Relaxed structures: In2O3

In In2O3, one O atom in 24 was replaced by H, As or Se. All runs used one cell of 40 atoms, in which the atoms and the lattice relaxed.

H substituting for O in In2O3 (R-3c), 1 in 24, relaxed in r2SCAN:
{"group": "C2", "cell": {"a": 11.616, "b": 11.107, "c": 8.007, "beta": 94.29}, "sites": [["H", "2a", 0, 0.5733, 0], ["In", "4c", 0.1069, 0.2516, 0.3929], ["In", "4c", 0.1077, 0.7492, 0.3936], ["In", "4c", 0.108, 0.2493, 0.8934], ["In", "4c", 0.113, 0.7599, 0.886], ["In", "4c", 0.1411, 0.9996, 0.1105], ["In", "4c", 0.1422, 0.0027, 0.6032], ["In", "4c", 0.1426, 0.4995, 0.6071], ["In", "4c", 0.1449, 0.4994, 0.1057], ["O", "2a", 0, 0.1024, 0], ["O", "2b", 0, 0.3985, 0.5], ["O", "2b", 0, 0.8967, 0.5], ["O", "4c", 0.0723, 0.818, 0.1431], ["O", "4c", 0.0727, 0.6741, 0.6529], ["O", "4c", 0.0742, 0.1773, 0.6484], ["O", "4c", 0.0757, 0.3248, 0.1467], ["O", "4c", 0.1742, 0.574, 0.3504], ["O", "4c", 0.1748, 0.9336, 0.8515], ["O", "4c", 0.1762, 0.0755, 0.3519], ["O", "4c", 0.1778, 0.4249, 0.8523], ["O", "4c", 0.2452, 0.6489, 0.9972], ["O", "4c", 0.2489, 0.8525, 0.501]]}

H substituting for O in In2O3 (R-3c), 1 in 24, relaxed in PBEsol:
{"group": "C2", "cell": {"a": 11.606, "b": 11.112, "c": 8.004, "beta": 94.17}, "sites": [["H", "2a", 0, 0.5738, 0], ["In", "4c", 0.1073, 0.2516, 0.3925], ["In", "4c", 0.108, 0.7492, 0.3932], ["In", "4c", 0.1084, 0.2492, 0.893], ["In", "4c", 0.1134, 0.76, 0.8858], ["In", "4c", 0.1409, 0.9997, 0.1107], ["In", "4c", 0.1419, 0.0026, 0.6036], ["In", "4c", 0.1422, 0.4995, 0.6075], ["In", "4c", 0.1441, 0.4995, 0.1058], ["O", "2a", 0, 0.1025, 0], ["O", "2b", 0, 0.3981, 0.5], ["O", "2b", 0, 0.8964, 0.5], ["O", "4c", 0.072, 0.818, 0.1427], ["O", "4c", 0.0725, 0.6743, 0.6528], ["O", "4c", 0.074, 0.1773, 0.648], ["O", "4c", 0.0754, 0.3245, 0.1463], ["O", "4c", 0.1744, 0.5738, 0.3508], ["O", "4c", 0.1754, 0.9337, 0.8519], ["O", "4c", 0.1765, 0.0754, 0.3522], ["O", "4c", 0.178, 0.425, 0.8526], ["O", "4c", 0.2452, 0.6485, 0.9971], ["O", "4c", 0.2489, 0.8528, 0.5008]]}

As substituting for O in In2O3 (R-3c), 1 in 24, spin-polarized, relaxed in r2SCAN:
{"group": "C2", "cell": {"a": 11.894, "b": 11.171, "c": 7.992, "beta": 93.5}, "sites": [["As", "2a", 0, 0.582, 0], ["In", "4c", 0.1038, 0.2499, 0.8898], ["In", "4c", 0.1067, 0.7496, 0.3894], ["In", "4c", 0.1084, 0.2513, 0.4], ["In", "4c", 0.1163, 0.7582, 0.896], ["In", "4c", 0.1385, 0.002, 0.5933], ["In", "4c", 0.1399, 0.0062, 0.1108], ["In", "4c", 0.1436, 0.5009, 0.6111], ["In", "4c", 0.1649, 0.4834, 0.1297], ["O", "2a", 0, 0.1026, 0], ["O", "2b", 0, 0.4018, 0.5], ["O", "2b", 0, 0.8969, 0.5], ["O", "4c", 0.0715, 0.1753, 0.6456], ["O", "4c", 0.0737, 0.6771, 0.65], ["O", "4c", 0.0749, 0.832, 0.15], ["O", "4c", 0.0789, 0.3152, 0.153], ["O", "4c", 0.1665, 0.9309, 0.8427], ["O", "4c", 0.1762, 0.0776, 0.3513], ["O", "4c", 0.1833, 0.5762, 0.364], ["O", "4c", 0.1833, 0.4201, 0.8505], ["O", "4c", 0.2427, 0.1503, 0.999], ["O", "4c", 0.2483, 0.8521, 0.5005]]}

As substituting for O in In2O3 (R-3c), 1 in 24, spin-polarized, relaxed in PBEsol:
{"group": "C2", "cell": {"a": 11.867, "b": 11.171, "c": 8.005, "beta": 93.23}, "sites": [["As", "2a", 0, 0.582, 0], ["In", "4c", 0.1042, 0.25, 0.8892], ["In", "4c", 0.1071, 0.7495, 0.3885], ["In", "4c", 0.1088, 0.2513, 0.3996], ["In", "4c", 0.1168, 0.758, 0.8948], ["In", "4c", 0.1381, 0.002, 0.5931], ["In", "4c", 0.1398, 0.0062, 0.111], ["In", "4c", 0.1428, 0.5009, 0.612], ["In", "4c", 0.1644, 0.4836, 0.1321], ["O", "2a", 0, 0.103, 0], ["O", "2b", 0, 0.4013, 0.5], ["O", "2b", 0, 0.8962, 0.5], ["O", "4c", 0.0712, 0.1755, 0.6452], ["O", "4c", 0.0731, 0.6772, 0.6498], ["O", "4c", 0.075, 0.8313, 0.1487], ["O", "4c", 0.0786, 0.3151, 0.1526], ["O", "4c", 0.1662, 0.9312, 0.8426], ["O", "4c", 0.1768, 0.0775, 0.351], ["O", "4c", 0.1823, 0.4213, 0.8516], ["O", "4c", 0.1837, 0.5761, 0.3654], ["O", "4c", 0.2432, 0.1498, 0.9979], ["O", "4c", 0.2483, 0.8523, 0.4997]]}

Se substituting for O in In2O3 (R-3c), 1 in 24, relaxed in r2SCAN:
{"group": "C2", "cell": {"a": 11.914, "b": 11.129, "c": 7.988, "beta": 93.74}, "sites": [["In", "4c", 0.1047, 0.2495, 0.8911], ["In", "4c", 0.1069, 0.7492, 0.3899], ["In", "4c", 0.1077, 0.253, 0.3989], ["In", "4c", 0.1164, 0.7554, 0.8899], ["In", "4c", 0.1379, 0.0033, 0.112], ["In", "4c", 0.1388, 0.0029, 0.5933], ["In", "4c", 0.1442, 0.5012, 0.6116], ["In", "4c", 0.1678, 0.4847, 0.1246], ["O", "2a", 0, 0.1028, 0], ["O", "2b", 0, 0.4029, 0.5], ["O", "2b", 0, 0.8986, 0.5], ["O", "4c", 0.0713, 0.1768, 0.6461], ["O", "4c", 0.0739, 0.8281, 0.1487], ["O", "4c", 0.0771, 0.6787, 0.6432], ["O", "4c", 0.0792, 0.3185, 0.1511], ["O", "4c", 0.1639, 0.9305, 0.8428], ["O", "4c", 0.1756, 0.0784, 0.3508], ["O", "4c", 0.1834, 0.5753, 0.3596], ["O", "4c", 0.1857, 0.4192, 0.8522], ["O", "4c", 0.2432, 0.1481, 0.0003], ["O", "4c", 0.2491, 0.8531, 0.499], ["Se", "2a", 0, 0.5845, 0]]}

Se substituting for O in In2O3 (R-3c), 1 in 24, relaxed in PBEsol:
{"group": "C2", "cell": {"a": 11.898, "b": 11.132, "c": 7.989, "beta": 93.57}, "sites": [["In", "4c", 0.1051, 0.2494, 0.8907], ["In", "4c", 0.1071, 0.7491, 0.3892], ["In", "4c", 0.108, 0.2531, 0.3985], ["In", "4c", 0.1169, 0.7554, 0.8893], ["In", "4c", 0.1376, 0.0032, 0.1125], ["In", "4c", 0.1386, 0.0028, 0.5932], ["In", "4c", 0.1436, 0.5011, 0.6122], ["In", "4c", 0.1674, 0.4847, 0.1252], ["O", "2a", 0, 0.1032, 0], ["O", "2b", 0, 0.4025, 0.5], ["O", "2b", 0, 0.8981, 0.5], ["O", "4c", 0.071, 0.1768, 0.6458], ["O", "4c", 0.0736, 0.8277, 0.1481], ["O", "4c", 0.0766, 0.6787, 0.643], ["O", "4c", 0.0787, 0.3185, 0.1508], ["O", "4c", 0.1636, 0.931, 0.8432], ["O", "4c", 0.1763, 0.0785, 0.3509], ["O", "4c", 0.1835, 0.575, 0.3602], ["O", "4c", 0.1854, 0.4196, 0.8527], ["O", "4c", 0.2434, 0.1477, 0.0001], ["O", "4c", 0.249, 0.8533, 0.4986], ["Se", "2a", 0, 0.5852, 0]]}
